Relaxed structures: Y3C

In Y3C, every Y atom was replaced by Gd or Lu. Each began in the structure of Y3C, and the atoms and the lattice relaxed within its symmetry.

Y3C (Immm), relaxed in PBEsol (our DFT code):
{"group": "Immm", "cell": {"a": 3.547, "b": 4.963, "c": 11.2}, "sites": [["C", "2d", 0, 0.5, 0], ["Y", "2a", 0, 0, 0], ["Y", "4i", 0, 0, 0.3501]]}

Y3C (Immm), relaxed in LDA (VASP):
{"group": "Immm", "cell": {"a": 3.505, "b": 4.918, "c": 11.062}, "sites": [["C", "2d", 0, 0.5, 0], ["Y", "2a", 0, 0, 0], ["Y", "4i", 0, 0, 0.3492]]}

Y3C (Immm), relaxed in rev-vdW-DF2 (CP2K):
{"group": "Immm", "cell": {"a": 3.567, "b": 5.0, "c": 11.215}, "sites": [["C", "2d", 0, 0.5, 0], ["Y", "2a", 0, 0, 0], ["Y", "4i", 0, 0, 0.349]]}

Gd3C (Immm), spin-polarized, relaxed in r2SCAN (our DFT code):
{"group": "Immm", "cell": {"a": 3.689, "b": 5.082, "c": 11.317}, "sites": [["C", "2d", 0, 0.5, 0], ["Gd", "2a", 0, 0, 0], ["Gd", "4i", 0, 0, 0.3513]]}

Gd3C (Immm), spin-polarized, relaxed in HSE06 (our DFT code):
{"group": "Immm", "cell": {"a": 3.694, "b": 5.086, "c": 11.466}, "sites": [["C", "2d", 0, 0.5, 0], ["Gd", "2a", 0, 0, 0], ["Gd", "4i", 0, 0, 0.3534]]}

Lu3C (Immm), relaxed in LDA (VASP):
{"group": "Immm", "cell": {"a": 3.38, "b": 4.751, "c": 10.542}, "sites": [["C", "2d", 0, 0.5, 0], ["Lu", "2a", 0, 0, 0], ["Lu", "4i", 0, 0, 0.3452]]}

Lu3C (Immm), relaxed in r2SCAN (our DFT code):
{"group": "Immm", "cell": {"a": 3.482, "b": 4.835, "c": 10.821}, "sites": [["C", "2d", 0, 0.5, 0], ["Lu", "2a", 0, 0, 0], ["Lu", "4i", 0, 0, 0.3482]]}

Lu3C (Immm), relaxed in HISS (our DFT code):
{"group": "Immm", "cell": {"a": 3.53, "b": 4.85, "c": 10.962}, "sites": [["C", "2d", 0, 0.5, 0], ["Lu", "2a", 0, 0, 0], ["Lu", "4i", 0, 0, 0.3505]]}

Lu3C (Immm), relaxed in HSE06 (our DFT code):
{"group": "Immm", "cell": {"a": 3.524, "b": 4.865, "c": 10.938}, "sites": [["C", "2d", 0, 0.5, 0], ["Lu", "2a", 0, 0, 0], ["Lu", "4i", 0, 0, 0.3495]]}

Lu3C (Immm), relaxed in rev-vdW-DF2 (CP2K):
{"group": "Immm", "cell": {"a": 3.429, "b": 4.818, "c": 10.632}, "sites": [["C", "2d", 0, 0.5, 0], ["Lu", "2a", 0, 0, 0], ["Lu", "4i", 0, 0, 0.3447]]}

Lu3C (Immm), held on the lattice of Y3C, relaxed in PBEsol (our DFT code):
{"group": "Immm", "cell": {"a": 3.547, "b": 4.962, "c": 11.2}, "sites": [["C", "2d", 0, 0.5, 0], ["Lu", "2a", 0, 0, 0], ["Lu", "4i", 0, 0, 0.3536]]}

Lu3C (Immm), held on the lattice of Y3C, relaxed in r2SCAN (our DFT code):
{"group": "Immm", "cell": {"a": 3.614, "b": 5.016, "c": 11.42}, "sites": [["C", "2d", 0, 0.5, 0], ["Lu", "2a", 0, 0, 0], ["Lu", "4i", 0, 0, 0.3563]]}

Lu3C (Immm), held on the lattice of Y3C, relaxed in HSE06 (our DFT code):
{"group": "Immm", "cell": {"a": 3.616, "b": 5.005, "c": 11.404}, "sites": [["C", "2d", 0, 0.5, 0], ["Lu", "2a", 0, 0, 0], ["Lu", "4i", 0, 0, 0.3554]]}
